Relaxed structures: Ni2AuSe3

In Ni2AuSe3, one Au atom in 6 was replaced by Ag or In. All runs used one cell of 36 atoms, in which the atoms and the lattice relaxed.

Ni2AuSe3 (P-3m1), relaxed in r2SCAN:
{"group": "P-3m1", "cell": {"a": 7.023, "c": 5.036}, "sites": [["Au", "2d", "1/3", "2/3", 0.6599], ["Ni", "1a", 0, 0, 0], ["Ni", "3e", 0, 0.5, 0], ["Se", "6i", 0.1744, 0.3489, 0.2343]]}

Ni2AuSe3 (P-3m1), relaxed in PBEsol:
{"group": "P-3m1", "cell": {"a": 6.964, "c": 4.904}, "sites": [["Au", "2d", "1/3", "2/3", 0.3412], ["Ni", "1a", 0, 0, 0], ["Ni", "3e", 0, 0.5, 0], ["Se", "6i", 0.1743, 0.3487, 0.7591]]}

Ni2AuSe3 (P-3m1), relaxed in HSE06:
{"group": "P-3m1", "cell": {"a": 7.02, "c": 5.057}, "sites": [["Au", "2d", "1/3", "2/3", 0.6489], ["Ni", "1a", 0, 0, 0], ["Ni", "3e", 0, 0.5, 0], ["Se", "6i", 0.1748, 0.3496, 0.2288]]}

Ni2AuSe3 (P-3m1), relaxed in HISS:
{"group": "P-3m1", "cell": {"a": 7.016, "c": 5.049}, "sites": [["Au", "2d", "1/3", "2/3", 0.3575], ["Ni", "1a", 0, 0, 0], ["Ni", "3e", 0, 0.5, 0], ["Se", "6i", 0.1749, 0.3497, 0.7742]]}

Ag substituting for Au in Ni2AuSe3 (P-3m1), 1 in 6, relaxed in r2SCAN:
{"group": "R3", "cell": {"a": 12.165, "c": 15.168}, "sites": [["Ag", "3a", 0, 0, 0.5531], ["Au", "3a", 0, 0, 0.2196], ["Au", "3a", 0, 0, 0.8866], ["Au", "9b", 0, 0.3365, 0.7808], ["Ni", "9b", 0, 0.6669, 0.333], ["Ni", "9b", 0.0007, 0.1692, 0.669], ["Ni", "9b", 0.1664, 0.4993, 0.999], ["Ni", "9b", 0.1665, 0.0003, 0.9999], ["Se", "9b", 0.0002, 0.8413, 0.0779], ["Se", "9b", 0.0004, 0.8402, 0.4095], ["Se", "9b", 0.0009, 0.4937, 0.2563], ["Se", "9b", 0.0009, 0.4924, 0.588], ["Se", "9b", 0.1588, 0.3353, 0.2552], ["Se", "9b", 0.159, 0.1584, 0.7448]]}

Ag substituting for Au in Ni2AuSe3 (P-3m1), 1 in 6, relaxed in PBEsol:
{"group": "R3", "cell": {"a": 12.066, "c": 14.752}, "sites": [["Ag", "3a", 0, 0, 0.447], ["Au", "3a", 0, 0, 0.1138], ["Au", "3a", 0, 0, 0.7807], ["Au", "9b", 0.0002, 0.3358, 0.219], ["Ni", "9b", 0.0001, 0.667, 0.6669], ["Ni", "9b", 0.0002, 0.1671, 0.6675], ["Ni", "9b", 0.0002, 0.1666, 0], ["Ni", "9b", 0.1653, 0.4982, 0.998], ["Se", "9b", 0.0004, 0.8414, 0.2531], ["Se", "9b", 0.0017, 0.4924, 0.0802], ["Se", "9b", 0.1588, 0.334, 0.7474], ["Se", "9b", 0.1589, 0.1588, 0.9199], ["Se", "9b", 0.1602, 0.1599, 0.5881], ["Se", "9b", 0.1602, 0.3342, 0.0793]]}

Ag substituting for Au in Ni2AuSe3 (P-3m1), 1 in 6, relaxed in HSE06:
{"group": "R3", "cell": {"a": 12.162, "c": 15.251}, "sites": [["Ag", "3a", 0, 0, 0.2165], ["Au", "3a", 0, 0, 0.5495], ["Au", "3a", 0, 0, 0.8824], ["Au", "9b", 0.0036, 0.3334, 0.7845], ["Ni", "9b", 0.0001, 0.6667, 0.6663], ["Ni", "9b", 0.0009, 0.169, 0.3357], ["Ni", "9b", 0.1662, 0.4992, 0.6655], ["Ni", "9b", 0.1666, 0.0005, 0.6666], ["Se", "9b", 0.0003, 0.8402, 0.0739], ["Se", "9b", 0.0004, 0.8418, 0.7429], ["Se", "9b", 0.0007, 0.4933, 0.9247], ["Se", "9b", 0.0012, 0.4921, 0.2565], ["Se", "9b", 0.1586, 0.3354, 0.9238], ["Se", "9b", 0.159, 0.1583, 0.4101]]}

Ag substituting for Au in Ni2AuSe3 (P-3m1), 1 in 6, relaxed in HISS:
{"group": "R3", "cell": {"a": 12.155, "c": 15.241}, "sites": [["Ag", "3a", 0, 0, 0.2146], ["Au", "3a", 0, 0, 0.5471], ["Au", "3a", 0, 0, 0.88], ["Au", "9b", 0.0037, 0.3334, 0.7869], ["Ni", "9b", 0.0004, 0.6667, 0.6663], ["Ni", "9b", 0.0011, 0.1689, 0.3358], ["Ni", "9b", 0.1661, 0.4991, 0.6653], ["Ni", "9b", 0.1667, 0.0008, 0.6666], ["Se", "9b", 0.0002, 0.8404, 0.0727], ["Se", "9b", 0.0007, 0.8421, 0.7419], ["Se", "9b", 0.0007, 0.4935, 0.9257], ["Se", "9b", 0.0015, 0.4917, 0.2573], ["Se", "9b", 0.1586, 0.3357, 0.9249], ["Se", "9b", 0.1591, 0.1581, 0.4094]]}

In substituting for Au in Ni2AuSe3 (P-3m1), 1 in 6, relaxed in r2SCAN:
{"group": "R3", "cell": {"a": 12.16, "c": 15.229}, "sites": [["Au", "3a", 0, 0, 0.5534], ["Au", "3a", 0, 0, 0.8866], ["Au", "9b", 0.0009, 0.3369, 0.4473], ["In", "3a", 0, 0, 0.2212], ["Ni", "9b", 0.0004, 0.1696, 0.3345], ["Ni", "9b", 0.001, 0.6675, 0.3334], ["Ni", "9b", 0.1663, 0.4993, 0.6666], ["Ni", "9b", 0.1664, 0.0001, 0.6665], ["Se", "9b", 0.0001, 0.8392, 0.0761], ["Se", "9b", 0.0003, 0.8416, 0.745], ["Se", "9b", 0.0011, 0.4924, 0.2546], ["Se", "9b", 0.1592, 0.3339, 0.9217], ["Se", "9b", 0.1592, 0.1589, 0.412], ["Se", "9b", 0.1598, 0.3337, 0.2552]]}

In substituting for Au in Ni2AuSe3 (P-3m1), 1 in 6, relaxed in PBEsol:
{"group": "R3", "cell": {"a": 12.061, "c": 14.851}, "sites": [["Au", "3a", 0, 0, 0.2194], ["Au", "3a", 0, 0, 0.8864], ["Au", "9b", 0.0004, 0.3372, 0.781], ["In", "3a", 0, 0, 0.5568], ["Ni", "9b", 0.0004, 0.1703, 0.6685], ["Ni", "9b", 0.0012, 0.6677, 0.6665], ["Ni", "9b", 0.1663, 0, 0.9999], ["Ni", "9b", 0.1665, 0.4994, 0.9996], ["Se", "9b", 0.0001, 0.8383, 0.4103], ["Se", "9b", 0.0002, 0.8415, 0.0802], ["Se", "9b", 0.0013, 0.4925, 0.5857], ["Se", "9b", 0.1592, 0.159, 0.7476], ["Se", "9b", 0.1594, 0.334, 0.2532], ["Se", "9b", 0.1598, 0.3339, 0.5866]]}

In substituting for Au in Ni2AuSe3 (P-3m1), 1 in 6, relaxed in HSE06:
{"group": "R3", "cell": {"a": 12.128, "c": 15.325}, "sites": [["Au", "3a", 0, 0, 0.2163], ["Au", "3a", 0, 0, 0.8832], ["Au", "9b", 0.0011, 0.3366, 0.7841], ["In", "3a", 0, 0, 0.5516], ["Ni", "9b", 0.0007, 0.1689, 0.6678], ["Ni", "9b", 0.0008, 0.6674, 0.6666], ["Ni", "9b", 0.166, 0.4991, 0.0001], ["Ni", "9b", 0.1667, 0.0006, 0.9998], ["Se", "9b", 0.0008, 0.8421, 0.0768], ["Se", "9b", 0.0011, 0.4921, 0.5894], ["Se", "9b", 0.1589, 0.3343, 0.2563], ["Se", "9b", 0.1594, 0.1587, 0.7444], ["Se", "9b", 0.16, 0.3334, 0.5899], ["Se", "9b", 0.1611, 0.161, 0.4079]]}

In substituting for Au in Ni2AuSe3 (P-3m1), 1 in 6, relaxed in HISS:
{"group": "R3", "cell": {"a": 12.107, "c": 15.332}, "sites": [["Au", "3a", 0, 0, 0.5478], ["Au", "3a", 0, 0, 0.8807], ["Au", "9b", 0.001, 0.3318, 0.7861], ["In", "3a", 0, 0, 0.2154], ["Ni", "9b", 0.0007, 0.6673, 0.3332], ["Ni", "9b", 0.001, 0.168, 0.3343], ["Ni", "9b", 0.1656, 0.4989, 0.6667], ["Ni", "9b", 0.167, 0.001, 0.6665], ["Se", "9b", 0.0003, 0.494, 0.9244], ["Se", "9b", 0.0012, 0.8424, 0.7425], ["Se", "9b", 0.0013, 0.4918, 0.257], ["Se", "9b", 0.1587, 0.3348, 0.9238], ["Se", "9b", 0.1596, 0.1586, 0.4104], ["Se", "9b", 0.161, 0.1607, 0.0737]]}
